Computed properties of TiV2SiC4 (P3m1)

This crystal was built from TiMo2SiC4 (P3m1; itself made from SiC by substitution) by replacing Mo by V.

The geometry is from r2SCAN (our DFT code, 500 eV cutoff) under symmetry constraints. Values from the hybrid HSE06 (our DFT code), PBEsol (our DFT code) and BEEF-vdW (VASP) follow a separate relaxation.

Computing times, on virtual CPUs of a shared AMD EPYC server
Method | k-points | One run
r2SCAN (our DFT code) | 13×13×4 | 61 s on 1 CPU
PBEsol (our DFT code) | 13×13×4 | 35 s on 1 CPU
BEEF-vdW (VASP) | 13×13×4 | not given
r2SCAN (our DFT code, second run) | 13×13×4 | 46 s on 1 CPU
HSE06 (our DFT code) | 11×11×3 | 45 s on 4 CPUs
One run is the wall time to compute the 8-atom cell from scratch, at fixed geometry with those k-points, plus any analysis of its bands, orbitals and charges, which differs between methods.

The formation energy's elemental references include diamond-cubic C. HSE06 tends to make a metal's bands too wide and its moments too large, so a GGA is often nearer to measurement. BEEF-vdW is a GGA with nonlocal correlation for dispersion forces, fitted with surface chemistry in mind. The density of states is a broadened average over interpolated bands, and can be 20% or more from the value at the Fermi level itself.

The crystal is trigonal, P3m1 (No. 156), with a = 3.183 Å, c = 10.503 Å. Its sites are C 1a (0, 0, 0.7382), 1c (2/3, 1/3, 0.2514), 1b (1/3, 2/3, 0.5014), 1b (1/3, 2/3, 0.0093); Si 1b (1/3, 2/3, 0.6870); Ti 1a (0, 0, 0.9392); V 1c (2/3, 1/3, 0.4323), 1b (1/3, 2/3, 0.1932).

Formation energy (eV/atom): r2SCAN gives −0.136, HSE06 gives −0.070, PBEsol gives 0.022, BEEF-vdW gives −0.017
Volume per atom (Å³): r2SCAN gives 11.52, HSE06 gives 11.35, PBEsol gives 11.35, BEEF-vdW gives 11.71
Bulk modulus (GPa): HSE06 gives 212, PBEsol gives 202
Density of states at E_F (states/eV per atom): r2SCAN gives 0.34, HSE06 gives 0.20, PBEsol gives 0.39, BEEF-vdW gives 0.40
Shear modulus (GPa): HSE06 gives 81, PBEsol gives 68
Debye temperature from elasticity (K): HSE06 gives 657, PBEsol gives 606
Highest phonon at Γ (cm⁻¹): r2SCAN gives 719, HSE06 gives 738, PBEsol gives 720

It has no band gap in r2SCAN, and the states at the Fermi level are mainly V d. It has none in HSE06 either. The machine-learned potential SevenNet-0 has no result, as it relaxes the crystal to another structure.

At 0 K, r2SCAN finds no imaginary vibration at the zone centre.